Computed properties of V8Re (I4/mmm)

V8Re was built from Nb8Mo (I4/mmm) by replacing Mo by Re, then replacing Nb by V.

Method
The DFT code relaxed the cell in PBEsol, with the DFT code's soft PAW datasets, plane waves to 420 eV, Gaussian smearing of 0.1 eV. A copy was also relaxed with the hybrid HSE06, the machine-learned potential PET-OMat-S and r2SCAN.

Computing times, on virtual CPUs of a shared AMD EPYC server
Method | k-points | One run
PBEsol | 9×9×9 | 34 s on 1 CPU
r2SCAN | 9×9×9 | 30 s on 1 CPU
HSE06 | 9×9×9 | 40 s on 12 CPUs
HSE12s | 9×9×9 | 44 s on 12 CPUs
PET-OMat-S | n/a | under 1 s on 1 CPU
One run is the wall time to compute the 9-atom cell from scratch, at fixed geometry with those k-points, plus any analysis of its bands, orbitals and charges, which differs between methods.

HSE06 tends to make a metal's bands too wide and its moments too large, so a GGA is often nearer to measurement. The density of states is a broadened average over interpolated bands, and can be 20% or more from the value at the Fermi level itself.

Structure
data_V8Re
_symmetry_space_group_name_H-M 'I4/mmm'
_symmetry_Int_Tables_number 139
_cell_length_a 8.916
_cell_length_b 8.916
_cell_length_c 2.96
_cell_angle_alpha 90
_cell_angle_beta 90
_cell_angle_gamma 90
loop_
_atom_site_label
_atom_site_fract_x
_atom_site_fract_y
_atom_site_fract_z
V1 0.3327 0.3327 0
V2 0 0.3361 0
Re1 0 0 0

Properties
Property | PBEsol | HSE06 | PET-OMat-S | r2SCAN
Formation energy (eV/atom) | −0.119 | −0.161 | −0.116 | −0.137
Volume per atom (Å³) | 13.07 | 13.17 | 13.57 | 13.37
Bulk modulus (GPa) | 219 | n/a | 187 | 214
Density of states at E_F (states/eV per atom) | 1.34 | 0.95 | n/a | 1.31
Shear modulus (GPa) | 63 | n/a | 31 | 59
Debye temperature from elasticity (K) | 391 | n/a | 278 | 378
Highest phonon at Γ (cm⁻¹) | 299 | n/a | 285 | 300

It has no band gap in PBEsol, and the states at the Fermi level are mainly V d. It has none in HSE06 or HSE12s either.

Stability
At 0 K, PBEsol finds no imaginary vibration at the zone centre.